Computed properties of GaAl6P6Sb (R3m)

The starting structure is that of AlP (F-43m), with 1/7 of the P replaced by Sb and 1/7 of the Al replaced by Ga in one ordered arrangement.

Method
Structure relaxed by r2SCAN in the program VASP. Also run on that structure: the hybrid HSE06 (VASP). Relaxed separately: PBEsol (VASP).

Computing times, on virtual CPUs of a shared Intel Xeon server
Method | k-points | One run
r2SCAN (VASP) | 9×9×9 | 4 min on 16 CPUs
PBEsol (VASP) | 9×9×9 | 3.3 min on 8 CPUs
TASK (VASP) | 9×9×9 | 4.4 min on 8 CPUs
HSE06 (VASP) | 5×5×5 | 96 min on 16 CPUs
One run is the wall time to compute the 14-atom cell from scratch, at fixed geometry with those k-points, plus any analysis of its bands, orbitals and charges, which differs between methods.

Spin-orbit coupling is left out of the properties listed below, though the crystal holds Sb. The formation energy's elemental references include orthorhombic P. The density of states is a broadened average over interpolated bands, and can be 20% or more from the value at the Fermi level itself.

Structure
The crystal is trigonal (R3m). Its primitive cell in POSCAR format:
GaAl6P6Sb
1.0
1.9663 3.4058 0
-1.9663 3.4058 0
0 -2.2705 22.5768
Al P Ga Sb
6 6 1 1
Direct
0.9987 0.9987 0.996
0.2858 0.2858 0.8573
0.5728 0.5728 0.7184
0.1472 0.1472 0.4416
0.4245 0.4245 0.2734
0.7116 0.7116 0.1348
0.3208 0.3208 0.9623
0.6078 0.6078 0.8235
0.895 0.895 0.6849
0.182 0.182 0.546
0.7467 0.7467 0.24
0.0337 0.0337 0.1011
0.86 0.86 0.5799
0.4636 0.4636 0.3908

Stability
At 0 K, the machine-learned potential PET-OMAD-S finds no imaginary vibration in a supercell of 56 atoms.

Properties
Property | Method and value
Band gap (eV) | r2SCAN gives 0.13, HSE06 gives 0.44, PBEsol gives 0.00
Formation energy (eV/atom) | r2SCAN gives −0.598, PBEsol gives −0.443
Volume per atom (Å³) | r2SCAN gives 21.60, PBEsol gives 21.51
Density of states within 0.4 eV of E_F (states/eV per atom) | PBEsol gives 0.06